Relaxed structures: Ag2Bi2O2SSe

In Ag2Bi2O2SSe, every Ag atom was replaced by Li, Na or Au. Each began in the structure of Ag2Bi2O2SSe, and the atoms and the lattice relaxed within its symmetry.

Ag2Bi2O2SSe (P4mm), relaxed in rev-vdW-DF2 (VASP):
{"group": "P4mm", "cell": {"a": 3.977, "c": 9.317}, "sites": [["Ag", "2c", 0, 0.5, 0.0004], ["Bi", "1a", 0, 0, 0.3524], ["Bi", "1b", 0.5, 0.5, 0.6218], ["O", "2c", 0, 0.5, 0.486], ["S", "1b", 0.5, 0.5, 0.1924], ["Se", "1a", 0, 0, 0.7904]]}

Ag2Bi2O2SSe (P4mm), relaxed in r2SCAN+D3(BJ) (VASP):
{"group": "P4mm", "cell": {"a": 3.952, "c": 9.283}, "sites": [["Ag", "2c", 0, 0.5, 0], ["Bi", "1a", 0, 0, 0.3537], ["Bi", "1b", 0.5, 0.5, 0.6211], ["O", "2c", 0, 0.5, 0.4863], ["S", "1b", 0.5, 0.5, 0.1919], ["Se", "1a", 0, 0, 0.7907]]}

Ag2Bi2O2SSe (P4mm), relaxed in LDA (GPAW):
{"group": "P4mm", "cell": {"a": 3.898, "c": 9.13}, "sites": [["Ag", "2c", 0, 0.5, 0.0004], ["Bi", "1a", 0, 0, 0.3513], ["Bi", "1b", 0.5, 0.5, 0.6229], ["O", "2c", 0, 0.5, 0.486], ["S", "1b", 0.5, 0.5, 0.1909], ["Se", "1a", 0, 0, 0.7917]]}

Li2Bi2O2SSe (P4mm), relaxed in rev-vdW-DF2 (VASP):
{"group": "P4mm", "cell": {"a": 3.95, "c": 8.786}, "sites": [["Bi", "1a", 0, 0, 0.3455], ["Bi", "1b", 0.5, 0.5, 0.6311], ["Li", "2c", 0, 0.5, 0.0013], ["O", "2c", 0, 0.5, 0.4862], ["S", "1b", 0.5, 0.5, 0.1601], ["Se", "1a", 0, 0, 0.8182]]}

Li2Bi2O2SSe (P4mm), relaxed in r2SCAN+D3(BJ) (VASP):
{"group": "P4mm", "cell": {"a": 3.921, "c": 8.71}, "sites": [["Bi", "1a", 0, 0, 0.3453], ["Bi", "1b", 0.5, 0.5, 0.631], ["Li", "2c", 0, 0.5, 0.001], ["O", "2c", 0, 0.5, 0.4861], ["S", "1b", 0.5, 0.5, 0.1596], ["Se", "1a", 0, 0, 0.8196]]}

Li2Bi2O2SSe (P4mm), relaxed in LDA (GPAW):
{"group": "P4mm", "cell": {"a": 3.881, "c": 8.626}, "sites": [["Bi", "1a", 0, 0, 0.3447], ["Bi", "1b", 0.5, 0.5, 0.6311], ["Li", "2c", 0, 0.5, 0.0011], ["O", "2c", 0, 0.5, 0.4861], ["S", "1b", 0.5, 0.5, 0.1629], ["Se", "1a", 0, 0, 0.8168]]}

Na2Bi2O2SSe (P4mm), relaxed in rev-vdW-DF2 (VASP):
{"group": "P4mm", "cell": {"a": 4.053, "c": 9.376}, "sites": [["Bi", "1a", 0, 0, 0.3586], ["Bi", "1b", 0.5, 0.5, 0.6175], ["Na", "2c", 0, 0.5, 0.0001], ["O", "2c", 0, 0.5, 0.4866], ["S", "1b", 0.5, 0.5, 0.1909], ["Se", "1a", 0, 0, 0.7894]]}

Na2Bi2O2SSe (P4mm), relaxed in r2SCAN+D3(BJ) (VASP):
{"group": "P4mm", "cell": {"a": 4.02, "c": 9.305}, "sites": [["Bi", "1a", 0, 0, 0.3585], ["Bi", "1b", 0.5, 0.5, 0.6175], ["Na", "2c", 0, 0.5, 0.9998], ["O", "2c", 0, 0.5, 0.4866], ["S", "1b", 0.5, 0.5, 0.1898], ["Se", "1a", 0, 0, 0.7911]]}

Na2Bi2O2SSe (P4mm), relaxed in LDA (GPAW):
{"group": "P4mm", "cell": {"a": 3.977, "c": 9.191}, "sites": [["Bi", "1a", 0, 0, 0.3576], ["Bi", "1b", 0.5, 0.5, 0.6179], ["Na", "2c", 0, 0.5, 0.0001], ["O", "2c", 0, 0.5, 0.4865], ["S", "1b", 0.5, 0.5, 0.1929], ["Se", "1a", 0, 0, 0.7883]]}

Au2Bi2O2SSe (P4mm), unstable to distortion according to a learned potential, relaxed in rev-vdW-DF2 (VASP):
{"group": "P4mm", "cell": {"a": 3.944, "c": 9.486}, "sites": [["Au", "2c", 0, 0.5, 0.9998], ["Bi", "1a", 0, 0, 0.3519], ["Bi", "1b", 0.5, 0.5, 0.621], ["O", "2c", 0, 0.5, 0.4861], ["S", "1b", 0.5, 0.5, 0.2008], ["Se", "1a", 0, 0, 0.7844]]}

Au2Bi2O2SSe (P4mm), unstable to distortion according to a learned potential, relaxed in r2SCAN+D3(BJ) (VASP):
{"group": "P4mm", "cell": {"a": 3.92, "c": 9.44}, "sites": [["Au", "2c", 0, 0.5, 0.9995], ["Bi", "1a", 0, 0, 0.3532], ["Bi", "1b", 0.5, 0.5, 0.6206], ["O", "2c", 0, 0.5, 0.4863], ["S", "1b", 0.5, 0.5, 0.1996], ["Se", "1a", 0, 0, 0.7848]]}

Au2Bi2O2SSe (P4mm), unstable to distortion according to a learned potential, relaxed in LDA (GPAW):
{"group": "P4mm", "cell": {"a": 3.883, "c": 9.282}, "sites": [["Au", "2c", 0, 0.5, 0.9999], ["Bi", "1a", 0, 0, 0.3515], ["Bi", "1b", 0.5, 0.5, 0.6217], ["O", "2c", 0, 0.5, 0.4861], ["S", "1b", 0.5, 0.5, 0.2], ["Se", "1a", 0, 0, 0.7846]]}

Au2Bi2O2SSe (P4mm), held on the lattice of Ag2Bi2O2SSe, relaxed in HSE06+D3 (VASP):
{"group": "P4mm", "cell": {"a": 3.946, "c": 9.25}, "sites": [["Au", "2c", 0, 0.5, 0.0002], ["Bi", "1a", 0, 0, 0.3539], ["Bi", "1b", 0.5, 0.5, 0.6206], ["O", "2c", 0, 0.5, 0.4861], ["S", "1b", 0.5, 0.5, 0.1965], ["Se", "1a", 0, 0, 0.7863]]}

Au2Bi2O2SSe (P4mm), held on the lattice of Ag2Bi2O2SSe, relaxed in rev-vdW-DF2 (VASP):
{"group": "P4mm", "cell": {"a": 3.977, "c": 9.317}, "sites": [["Au", "2c", 0, 0.5, 0.0002], ["Bi", "1a", 0, 0, 0.3512], ["Bi", "1b", 0.5, 0.5, 0.6217], ["O", "2c", 0, 0.5, 0.4859], ["S", "1b", 0.5, 0.5, 0.2009], ["Se", "1a", 0, 0, 0.7838]]}

Au2Bi2O2SSe (P4mm), held on the lattice of Ag2Bi2O2SSe, relaxed in r2SCAN+D3(BJ) (VASP):
{"group": "P4mm", "cell": {"a": 3.952, "c": 9.284}, "sites": [["Au", "2c", 0, 0.5, 0.9998], ["Bi", "1a", 0, 0, 0.3527], ["Bi", "1b", 0.5, 0.5, 0.6211], ["O", "2c", 0, 0.5, 0.4862], ["S", "1b", 0.5, 0.5, 0.1995], ["Se", "1a", 0, 0, 0.7844]]}

Au2Bi2O2SSe (P4mm), held on the lattice of Ag2Bi2O2SSe, relaxed in LDA (GPAW):
{"group": "P4mm", "cell": {"a": 3.898, "c": 9.131}, "sites": [["Au", "2c", 0, 0.5, 0.0001], ["Bi", "1a", 0, 0, 0.3504], ["Bi", "1b", 0.5, 0.5, 0.6227], ["O", "2c", 0, 0.5, 0.4861], ["S", "1b", 0.5, 0.5, 0.2007], ["Se", "1a", 0, 0, 0.7837]]}
